Ca2RuZn6 (P-3m1)

The starting structure is a calculated one from the Alexandria database (agm005752281).

Method
We optimised the atoms and lattice with plane-wave r2SCAN in our DFT code, keeping the symmetry. For comparison we relaxed it with PBEsol (our DFT code) and the machine-learned potential PET-OMAD-S.

Computing times, on virtual CPUs of a shared AMD EPYC server
Method | k-points | One run
r2SCAN (our DFT code) | 7×7×6 | 41 s on 1 CPU
r2SCAN (VASP) | 7×7×6 | not given
PBEsol (our DFT code) | 7×7×6 | 28 s on 1 CPU
r2SCAN+SOC (our DFT code) | 7×7×6 | 62 s on 2 CPUs
HSE06 (our DFT code) | 7×7×6 | 51 s on 8 CPUs
HISS (our DFT code) | 7×7×6 | 51 s on 8 CPUs
PET-OMAD-S | n/a | under 1 s on 1 CPU
PBEsol+DMFT (w2dynamics) | 8×8×6 | not given
One run is the wall time to compute the 9-atom cell from scratch, at fixed geometry with those k-points, plus any analysis of its bands, orbitals and charges, which differs between methods. DMFT's k-points and times are for primitive cells, which can have fewer atoms, and one run covers its bands and all the iterations of its loop.

The density of states is a broadened average over interpolated bands, and can be 20% or more from the value at the Fermi level itself.

Structure
The crystal is trigonal (P-3m1). Its primitive cell in extended XYZ format, in Å:
9
Lattice="5.6566 0 0 -2.8283 4.8988 0 0 0 5.8222" pbc="T T T"
Ca 0 3.266 0.813
Ca 2.828 1.633 5.01
Zn -1.358 4.05 3.908
Zn 4.186 0.849 1.914
Zn 0 1.698 3.908
Zn 2.828 3.201 1.914
Zn 1.358 4.05 3.908
Zn 1.471 0.849 1.914
Ru 0 0 0

Properties
Formation energy (eV/atom): r2SCAN gives −0.216, PBEsol gives −0.187, PET-OMAD-S gives −0.192
Volume per atom (Å³): r2SCAN gives 17.93, PBEsol gives 17.52, PET-OMAD-S gives 17.47
Bulk modulus (GPa): PBEsol gives 72, PET-OMAD-S gives 71
Density of states at E_F (states/eV per atom): r2SCAN gives 0.39, PBEsol gives 0.41
Shear modulus (GPa): PBEsol gives 29, PET-OMAD-S gives 24
Debye temperature from elasticity (K): PBEsol gives 281, PET-OMAD-S gives 255
Highest phonon at Γ (cm⁻¹): PBEsol gives 227, PET-OMAD-S gives 226

It has no band gap in r2SCAN, and the states at the Fermi level are mainly Zn p and Ru d. It has none in HSE06 or HISS either. Dynamical mean-field theory (PBEsol+DMFT in w2dynamics; U = 4.7 eV and J = 0.62 eV on Ru d) describes the paramagnet at 600 K. Such results depend on U and J. The paramagnet is a Fermi liquid. It has a mass enhancement of 1.1 and no large unscreened d moment.

Stability
At 0 K, PBEsol finds no imaginary vibration at the zone centre.